Crystal record: YCrNi6 (P4/mmm)

YCrNi6 was derived from YCrPt6 (P4/mmm) by replacing Pt by Ni.

How was it computed?
The geometry is from PBEsol (VASP, 500 eV cutoff) under symmetry constraints. Values from the machine-learned potential PET-OMat-S follow a separate relaxation.

Computing times, on virtual CPUs of a shared AMD EPYC server
Method | k-points | One run
PBEsol (VASP) | 10×10×5 | not given
r2SCAN (our DFT code) | 10×10×5 | 97 s on 1 CPU
PET-OMat-S | n/a | under 1 s on 1 CPU
One run is the wall time to compute the 8-atom cell from scratch, at fixed geometry with those k-points, plus any analysis of its bands, orbitals and charges, which differs between methods.

Bulk YCrNi6 was computed with parallel spins. At its relaxed geometry under PBEsol, one antiparallel start ends about 20 meV per magnetic atom higher, and no other order was tried.

What does the calculation predict?
Property | PBEsol | PET-OMat-S
Formation energy (eV/atom) | −0.098 | −0.096
Spin moment per atom (μB) | 0.18 | n/a
Volume per atom (Å³) | 12.10 | 12.61

It has no band gap in PBEsol, and the states at the Fermi level are mainly Ni d and Cr d. The hybrid HSE06 in our DFT code has no result, as its electronic state failed the program's own checks. The hybrid HSE12s in our DFT code has no result, as its electronic state failed the program's own checks.

What is known of its stability?
At 0 K, PBEsol in our DFT code finds no imaginary vibration at the zone centre.

Where are the atoms?
Tetragonal, P4/mmm (No. 123), with a = 3.655 Å, c = 7.247 Å
Cr 1b (0, 0, 1/2)
Y 1a (0, 0, 0)
Ni 1c (1/2, 1/2, 0), 1d (1/2, 1/2, 1/2), 4i (0, 1/2, 0.278)